Computed properties of BaAl2H2 (P-3m1)

BaAl2H2 was modelled from BaGa2H2 (P-3m1) by replacing Ga by Al.

Method
The geometry is from PBEsol (our DFT code, 420 eV cutoff) under symmetry constraints. Values from the hybrid HSE06 (our DFT code) follow a separate relaxation.

Computing times, on virtual CPUs of a shared AMD EPYC server
Method | k-points | One run
PBEsol (our DFT code) | 9×9×7 | 18 s on 1 CPU
r2SCAN (our DFT code) | 9×9×7 | 23 s on 1 CPU
mBEEF (VASP) | 9×9×7 | not given
HSE06 (our DFT code) | 7×7×6 | 31 s on 2 CPUs
HSEsol (our DFT code) | 7×7×6 | 33 s on 2 CPUs
One run is the wall time to compute the 5-atom cell from scratch, at fixed geometry with those k-points, plus any analysis of its bands, orbitals and charges, which differs between methods.

The plasma energy is the unscreened one, from the bands' slopes on the Fermi surface, which was sampled on a fine grid of its own, and not on the k-mesh. It is not the plasmon's energy, which is shifted by transitions between bands. Among metals that have been measured, Drude fits to optical data mostly come within 10% of such values for simple and noble metals. They are up to about 40% lower for transition metals and their compounds, and lower still for strongly correlated ones. The mean over directions is a root mean square. The product ρλ of resistivity and mean free path follows from the Fermi surface alone, which was sampled on a fine grid of its own, and not on the k-mesh. It assumes one mean free path λ for all electrons, and gives neither ρ nor λ by itself. The smaller it is, the less resistivity a thin film's or wire's surfaces add. As a guide to real films it is rough: among metals that have been measured, fits to resistivity against thickness match it for some, and are larger for most, at times tenfold. The mean over directions is a harmonic one. HSE06 tends to make a metal's bands too wide and its moments too large, so a GGA is often nearer to measurement.

Structure
The crystal is trigonal (P-3m1). Its primitive cell in fractional coordinates:
a, b, c = 4.612, 4.612, 4.777 Å; α, β, γ = 90°, 90°, 120°
H 0.3333 0.6667 0.105
H 0.6667 0.3333 0.895
Al 0.3333 0.6667 0.4649
Al 0.6667 0.3333 0.5351
Ba 0 0 0

Stability
At 0 K, PBEsol finds no imaginary vibration in a supercell of 135 atoms.

Properties
Property | PBEsol | HSE06
Formation energy (eV/atom) | −0.382 | −0.411
Volume per atom (Å³) | 17.60 | 18.41
Drude plasma energy (mean over directions), in eV | 1.67 | n/a
Resistivity times mean free path, ρλ (mean over directions), in 10⁻¹⁶ Ω m² | 103 | n/a

It has no band gap in PBEsol, and the states at the Fermi level are mainly Al p. It has none in HSE06 or HSEsol either. In GPAW, PBEsol gives a Drude plasma energy (mean over directions) of 1.74 eV.